Monoclinic C14H8Te2 from first principles

C14H8Te2 was built from C14H8Se2 (P21/c) by replacing Se by Te.

Structure relaxed by r2SCAN+D3(BJ) in our DFT code. Relaxed separately: the hybrid HSE06+D3(BJ) (our DFT code).

Computing times, on virtual CPUs of a shared AMD EPYC server
Method | k-points | One run
r2SCAN+D3(BJ) (our DFT code) | 2×4×3 | 80 s on 2 CPUs
HLE17 (VASP) | 2×4×3 | not given
r2SCAN+D4 (our DFT code) | 2×4×3 | 32 s on 2 CPUs
DD-r2SCANH (VASP) | 1×2×2 | not given
HSE06+D3(BJ) (our DFT code) | 2×3×2 | 2.2 min on 2 CPUs
One run is the wall time to compute the 48-atom cell from scratch, at fixed geometry with those k-points, plus any analysis of its bands, orbitals and charges, which differs between methods. One run of DD-r2SCANH (VASP) leaves out the run for its permittivity. Semilocal runs correct the energies, forces and stresses of HSE06+D3(BJ) (our DFT code) for a coarse k-mesh, and a single run's time leaves them out.

Spin-orbit coupling is left out of the properties listed below, though the crystal holds Te. The formation energy's elemental references include diamond-cubic C. HSE06+D3(BJ) (our DFT code): In tests on layered crystals, this functional made a layer's own lattice about 1% too small, and put the layers about 3% too close. The HSE06+D3(BJ) k-mesh is coarse, which can put its gap about 0.05 eV off.

data_C14H8Te2
_symmetry_space_group_name_H-M 'P21/c'
_symmetry_Int_Tables_number 14
_cell_length_a 11.958
_cell_length_b 6.385
_cell_length_c 8.602
_cell_angle_alpha 90
_cell_angle_beta 109.76
_cell_angle_gamma 90
loop_
_atom_site_label
_atom_site_fract_x
_atom_site_fract_y
_atom_site_fract_z
H1 0.8175 0.1332 0.0951
H2 0.6009 0.1775 0.0115
H3 0.5026 0.0143 0.3417
H4 0.379 0.2564 0.2469
C1 0.9719 0.4174 0.0228
C2 0.1552 0.5851 0.0263
C3 0.7752 0.2662 0.0196
C4 0.3469 0.7089 0.0279
C5 0.5977 0.0367 0.3762
C6 0.3358 0.3895 0.1731
C7 0.2132 0.4125 0.1244
Te1 0.094 0.2032 0.1688

Property | r2SCAN+D3(BJ) | HSE06+D3(BJ)
Band gap (eV) | 2.09 | 2.52
Formation energy (eV/atom) | 0.091 | 0.143
Volume per atom (Å³) | 12.88 | 12.57
Bulk modulus (GPa) | 9 | 10

In r2SCAN+D3(BJ) the gap is nearly direct; the valence edge is mainly Te p; the conduction edge is mainly C p. The hybrid DD-r2SCANH in the program VASP disagrees on the band gap, giving 3.58 eV. The machine-learned potential MACE-MPA-0+D3(BJ) has no result, as its cell changes shape by over a third as it relaxes.

At 0 K, rVV10 in our DFT code finds no imaginary vibration at the zone centre, though r2SCAN+D4 in our DFT code finds a vibration that is very soft or unstable. In r2SCAN+D3(BJ) it is unstable against its elements.